Relaxed structures: VO2

Biaxial strain was applied to VO2 in the (110) plane. Positive strain is tensile. The atoms and the rest of the lattice relaxed, so that the only stress is the imposed one.

VO2 (P42/mnm), +0.75% biaxial strain in the (110) plane, spin-polarized, relaxed in PBEsol (VASP):
{"group": "Cmmm", "cell": {"a": 6.403, "b": 6.468, "c": 2.828}, "sites": [["O", "4h", 0.2004, 0.5, 0.5], ["O", "4i", 0, 0.2004, 0], ["V", "2b", 0, 0.5, 0], ["V", "2d", 0, 0, 0.5]]}

VO2 (P42/mnm), +1.5% biaxial strain in the (110) plane, spin-polarized, relaxed in PBEsol (VASP):
{"group": "Cmmm", "cell": {"a": 6.385, "b": 6.516, "c": 2.849}, "sites": [["O", "4h", 0.1998, 0.5, 0.5], ["O", "4i", 0, 0.1996, 0], ["V", "2b", 0, 0.5, 0], ["V", "2d", 0, 0, 0.5]]}

VO2 (P42/mnm), +2.25% biaxial strain in the (110) plane, spin-polarized, relaxed in PBEsol (VASP):
{"group": "Cmmm", "cell": {"a": 6.367, "b": 6.565, "c": 2.87}, "sites": [["O", "4h", 0.1991, 0.5, 0.5], ["O", "4i", 0, 0.1987, 0], ["V", "2b", 0, 0.5, 0], ["V", "2d", 0, 0, 0.5]]}

VO2 (P42/mnm), +2.25% biaxial strain in the (110) plane, other dimensions held, spin-polarized, relaxed in PBEsol (VASP):
{"group": "Cmmm", "cell": {"a": 6.42, "b": 6.565, "c": 2.87}, "sites": [["O", "4h", 0.1989, 0.5, 0.5], ["O", "4i", 0, 0.1984, 0], ["V", "2b", 0, 0.5, 0], ["V", "2d", 0, 0, 0.5]]}
